Relaxed structures: NaInSi2O6

Films of NaInSi2O6 with (001) faces were cut to different thicknesses. Each has the bulk's composition, and bare surfaces. The in-plane lattice was held at the bulk's, and all atoms relaxed.

The (001) surface of NaInSi2O6 (C2/c), 5.1 Å film, relaxed in HSE06:
20
Lattice="6.7689 0.0003 0 -0.5656 6.7453 0 0 0 17.9522" pbc="T T F"
O 5.841 1.136 6.478
O 3.396 2.423 6.974
Na 1.186 1.235 7.11
Si 4.495 1.179 7.255
O 3.068 6.492 7.322
In 3.24 4.468 7.438
O 5.403 4.174 7.942
O 1.34 4.003 8.187
Si 0.009 4.727 8.692
O 4.895 1.566 8.923
O 0.119 6.273 9.029
Si 5.005 3.113 9.26
O 3.674 3.836 9.765
O 6.38 3.665 10.011
In 1.774 3.371 10.514
O 1.946 1.347 10.63
Si 0.519 6.66 10.697
Na 3.828 6.604 10.842
O 1.618 5.416 10.978
O 5.942 6.703 11.475

The (001) surface of NaInSi2O6 (C2/c), 5.1 Å film, relaxed in PBEsol:
20
Lattice="6.758 0 0 -0.5651 6.7343 0 0 0 17.9522" pbc="T T F"
O 5.844 1.098 6.489
O 3.385 2.414 6.986
Na 1.196 1.223 7.146
Si 4.49 1.166 7.268
O 3.014 6.487 7.341
In 3.237 4.465 7.451
O 5.404 4.151 7.919
O 1.338 3.96 8.191
Si 0.014 4.724 8.694
O 4.889 1.538 8.953
O 0.117 6.288 8.999
Si 4.991 3.102 9.258
O 3.668 3.866 9.761
O 6.359 3.675 10.034
In 1.768 3.361 10.501
O 1.991 1.34 10.611
Si 0.515 6.66 10.685
Na 3.809 6.603 10.806
O 1.621 5.412 10.967
O 5.92 6.728 11.463

The (001) surface of NaInSi2O6 (C2/c), 5.1 Å film, relaxed in r2SCAN:
20
Lattice="6.7476 0.0012 0 -0.563 6.7241 0 0 0 17.9522" pbc="T T F"
O 5.836 1.093 6.51
O 3.386 2.396 6.98
Na 1.202 1.215 7.177
Si 4.485 1.16 7.278
In 3.233 4.443 7.434
O 3.035 6.468 7.363
O 5.387 4.145 7.932
O 1.333 3.967 8.179
Si 0.01 4.711 8.675
O 4.878 1.554 8.949
O 0.121 6.261 9.003
Si 4.989 3.104 9.277
O 3.666 3.848 9.773
O 6.36 3.672 10.02
In 1.766 3.372 10.518
O 1.964 1.347 10.589
Si 0.514 6.656 10.674
Na 3.797 6.6 10.775
O 1.614 5.419 10.972
O 5.91 6.723 11.442

The (001) surface of NaInSi2O6 (C2/c), 7.7 Å film, relaxed in HSE06:
30
Lattice="6.7689 0.0003 0 -0.5656 6.7453 0 0 0 20.5253" pbc="T T F"
O 5.748 1.234 6.439
Na 1.126 1.38 6.612
O 3.273 2.408 6.902
Si 4.399 1.203 7.212
O 3.01 6.493 7.294
In 3.381 4.448 7.363
O 5.454 4.631 7.403
O 1.281 4.116 8.227
Si -0.207 4.709 8.485
O 4.759 1.508 8.892
O -0.035 6.202 9.183
O 3.648 3.903 9.548
O 6.194 3.634 9.836
Si 4.759 2.764 9.877
In 1.67 3.606 10.263
Na 4.16 6.314 10.263
Si 0.573 6.614 10.649
O 1.885 1.372 10.689
O 1.801 5.602 10.978
O 4.399 2.125 11.342
O 6.09 6.509 11.633
Si 2.926 1.828 12.04
O 2.211 3.261 12.298
O 2.941 0.717 13.122
O 4.434 5.183 13.231
In 2.366 5.381 13.162
Si 5.816 6.125 13.313
O 0.342 5.103 13.624
Na 6.266 2.878 13.913
O 6.3 0.727 14.086

The (001) surface of NaInSi2O6 (C2/c), 7.7 Å film, relaxed in PBEsol:
30
Lattice="6.758 0 0 -0.5651 6.7343 0 0 0 20.5253" pbc="T T F"
O 5.771 1.195 6.472
Na 1.159 1.314 6.704
O 3.27 2.383 6.925
Si 4.412 1.185 7.244
O 2.982 6.475 7.34
In 3.377 4.428 7.375
O 5.455 4.61 7.365
O 1.288 4.074 8.205
Si -0.198 4.702 8.464
O 4.767 1.489 8.937
O -0.005 6.219 9.13
O 3.652 3.92 9.562
Si 4.76 2.768 9.906
O 6.196 3.655 9.853
In 1.665 3.598 10.263
Na 4.128 6.277 10.263
Si 0.579 6.613 10.619
O 1.909 1.383 10.672
O 1.819 5.605 10.963
O 4.416 2.153 11.396
O 6.062 6.512 11.588
Si 2.921 1.834 12.061
O 2.171 3.263 12.32
O 2.922 0.725 13.16
O 4.421 5.151 13.185
In 2.349 5.373 13.151
Si 5.789 6.134 13.282
O 0.32 5.096 13.6
Na 6.189 2.903 13.821
O 6.25 0.754 14.053

The (001) surface of NaInSi2O6 (C2/c), 7.7 Å film, relaxed in r2SCAN:
30
Lattice="6.7476 0.0012 0 -0.563 6.7241 0 0 0 20.5253" pbc="T T F"
O 5.761 1.184 6.507
Na 1.168 1.284 6.734
O 3.278 2.372 6.951
Si 4.408 1.182 7.275
In 3.364 4.417 7.386
O 5.439 4.604 7.387
O 2.992 6.466 7.382
O 1.28 4.074 8.206
Si -0.195 4.701 8.463
O 4.771 1.501 8.954
O 0.005 6.209 9.124
O 3.644 3.901 9.571
Si 4.761 2.772 9.92
O 6.185 3.66 9.854
In 1.657 3.586 10.263
Na 4.121 6.266 10.263
Si 0.586 6.611 10.605
O 1.915 1.381 10.671
O 1.805 5.593 10.954
O 4.409 2.16 11.401
O 6.066 6.516 11.571
Si 2.922 1.834 12.062
O 2.175 3.252 12.319
O 2.918 0.716 13.138
O 4.415 5.157 13.143
In 2.342 5.356 13.139
Si 5.779 6.128 13.25
O 0.312 5.1 13.575
Na 6.151 2.908 13.791
O 6.231 0.752 14.018

The (001) surface of NaInSi2O6 (C2/c), 10.3 Å film, relaxed in HSE06:
40
Lattice="6.7689 0.0003 0 -0.5656 6.7453 0 0 0 23.0984" pbc="T T F"
O 5.703 1.147 6.596
Na 1.042 1.35 6.934
O 3.204 2.276 7.013
O 5.419 4.372 7.287
Si 4.359 1.129 7.367
In 3.353 4.327 7.382
O 3.049 6.387 7.559
O 1.257 4.064 8.153
Si -0.263 4.582 8.383
O -0.278 6.086 9.026
O 4.681 1.505 9.059
O 3.633 3.9 9.615
O 6.196 3.622 9.797
Na 3.793 6.25 9.923
Si 4.775 2.799 9.98
O 1.455 1.393 10.199
In 1.655 3.42 10.185
Si 0.387 6.656 10.401
O 1.571 5.593 10.842
O 5.949 6.545 11.542
O 4.645 2.388 11.557
O 2.254 3.34 12.256
Si 3.438 2.277 12.698
O 2.936 0.795 12.9
In 2.17 5.513 12.914
Si 5.819 6.134 13.118
Na 0.032 2.683 13.175
O 4.398 5.311 13.302
O 0.192 5.033 13.484
O 6.478 0.683 14.04
O 4.103 2.847 14.072
Si 4.088 4.351 14.716
O 2.568 4.869 14.945
O 0.776 2.546 15.539
Si 0.032 1.059 15.732
In 0.472 4.606 15.716
O 5.174 4.561 15.811
O 0.62 6.657 16.086
Na 3.348 0.837 16.164
O 5.456 1.041 16.502

The (001) surface of NaInSi2O6 (C2/c), 10.3 Å film, relaxed in PBEsol:
40
Lattice="6.758 0 0 -0.5651 6.7343 0 0 0 23.0984" pbc="T T F"
O 5.724 1.115 6.604
Na 1.069 1.304 7.015
O 3.203 2.262 7.029
O 5.424 4.341 7.251
Si 4.373 1.119 7.38
In 3.356 4.318 7.388
O 3.025 6.375 7.593
O 1.267 4.033 8.135
Si -0.255 4.573 8.364
O -0.264 6.099 8.983
O 4.701 1.493 9.083
O 3.641 3.915 9.629
O 6.201 3.64 9.812
Si 4.781 2.799 10
Na 3.78 6.24 9.954
O 1.476 1.397 10.192
In 1.66 3.425 10.184
Si 0.385 6.648 10.385
O 1.578 5.581 10.832
O 5.911 6.526 11.509
O 4.665 2.392 11.589
O 2.24 3.337 12.267
Si 3.433 2.271 12.714
O 2.908 0.787 12.906
In 2.158 5.494 12.914
Na 0.038 2.678 13.144
Si 5.796 6.119 13.099
O 4.375 5.278 13.286
O 0.177 5.004 13.469
O 6.441 0.691 14.015
O 4.082 2.819 14.116
Si 4.073 4.345 14.734
O 2.551 4.885 14.963
O 0.793 2.543 15.506
Si 0.01 1.064 15.718
In 0.463 4.6 15.71
O 5.152 4.577 15.848
Na 3.315 0.88 16.084
O 0.615 6.656 16.07
O 5.418 1.069 16.494

The (001) surface of NaInSi2O6 (C2/c), 10.3 Å film, relaxed in r2SCAN:
40
Lattice="6.7476 0.0012 0 -0.563 6.7241 0 0 0 23.0984" pbc="T T F"
O 5.717 1.113 6.66
Na 1.081 1.258 7.068
O 3.207 2.247 7.062
O 5.406 4.338 7.266
Si 4.366 1.112 7.42
In 3.34 4.305 7.397
O 3.032 6.362 7.624
O 1.26 4.028 8.136
Si -0.255 4.56 8.36
O -0.255 6.077 8.979
O 4.687 1.491 9.116
O 3.635 3.896 9.641
O 6.189 3.633 9.804
Si 4.778 2.799 10.016
Na 3.789 6.217 9.967
O 1.44 1.393 10.198
In 1.653 3.418 10.189
Si 0.376 6.631 10.377
O 1.565 5.577 10.831
O 5.894 6.495 11.494
O 4.668 2.412 11.604
O 2.248 3.328 12.267
Si 3.438 2.275 12.721
O 2.937 0.789 12.901
In 2.161 5.488 12.91
Na 0.025 2.688 13.131
Si 5.783 6.107 13.082
O 4.373 5.273 13.294
O 0.179 5.01 13.458
O 6.437 0.692 13.983
O 4.069 2.828 14.119
Si 4.069 4.346 14.739
O 2.554 4.878 14.963
O 0.782 2.544 15.474
Si 0.011 1.07 15.678
In 0.474 4.6 15.702
O 5.155 4.569 15.832
Na 3.296 0.923 16.031
O 0.607 6.658 16.036
O 5.407 1.07 16.438
